Magnetic moments of MnGa2As3O12 (C2)

The starting structure is that of GaAl2P3O12 (C2), with Ga replaced by Mn, Al replaced by Ga, and P replaced by As.

Method
VASP relaxed the atoms and the lattice in PBE+U, with PBE PAW potentials (O, Mn_pv, Ga_d, As), a 520 eV cutoff, Gaussian smearing of 0.05 eV, U = 3.9 eV on Mn d and 5×5×2 k-points along the computed cell's own vectors. r2SCAN was run once at that geometry, with no U, from the same starting spins. The spins are collinear and spin–orbit coupling is left out, so no moment has an orbital part. An atom's moment is the part within a sphere round it, so the atoms' moments needn't add up to the cell's. In a test, such moments on V to Ni lay typically 0.2 to 0.4 μB from measured ordered moments.

Computing times, on virtual CPUs of a shared Intel Xeon server
Method | k-points | Work | Runs | Total CPU time
PBE+U (VASP) | 5×5×2 | 1 cell of 18 atoms, relaxed | 2 | 25 min
r2SCAN (VASP) | 5×5×2 | 1 cell of 18 atoms, fixed geometry | 1 | 39 min
A total includes any relaxation, mostly from another method's geometry, and further runs for band edges, spin states, other properties or references, whose cells and meshes can differ.

The PBE+U formation energy is against the pure elements, each relaxed by the same method but with no U on Mn. It includes the fitted corrections of Wang et al. (2021) that the Materials Project uses: −0.687 eV for each O and −1.668 eV for each Mn. In a test on known compounds, such values lay typically 0.05 eV per atom from measured enthalpies, and over 0.18 in one case of ten. It doesn't show whether the crystal is stable against other compounds.

Structure
The crystal is monoclinic, C2 (No. 5), with a = 8.997 Å, b = 5.097 Å, c = 11.860 Å, β = 90.1°. These and the sites are of the conventional cell, and the computed one has 18 atoms.

Element | Site | Position | Spin moment in PBE+U (μB) | Spin moment in r2SCAN (μB)
O | 4c | 0.1755, 0.2875, 0.4478 | −0.02 | 0.00
O | 4c | 0.1875, 0.1021, 0.2202 | 0.01 | 0.01
O | 4c | 0.0448, 0.6513, 0.1146 | 0.00 | 0.00
O | 4c | 0.3532, 0.7637, 0.0370 | 0.00 | 0.00
O | 4c | 0.1836, 0.0802, 0.7206 | 0.00 | 0.00
O | 4c | 0.4430, 0.1202, 0.3618 | −0.01 | 0.02
Mn | 2b | 0, 0.4495, 1/2 | 3.86 | 3.70
Ga | 4c | 0.2296, 0.7711, 0.1628 | 0.00 | 0.00
As | 2a | 0, 0.4603, 0 | 0.00 | 0.00
As | 4c | 0.2784, 0.2689, 0.3259 | 0.02 | 0.03

Results
Net spin moment of the 18-atom cell: PBE+U gives 4.00 μB, r2SCAN gives 4.01 μB
Formation energy: PBE+U gives −1.861 eV/atom
Volume: PBE+U gives 15.11 Å³ per atom

In PBE+U the state given has parallel spins, and a gap at the computed k-points. Its spins started with sizes of 5 μB on Mn. The crystal was relaxed from a start with parallel spins. No other order was tried, so the true one is left open. The relaxation kept the symmetry of the atoms and their starting spins. Any distortions of under 0.02 Å were then averaged out.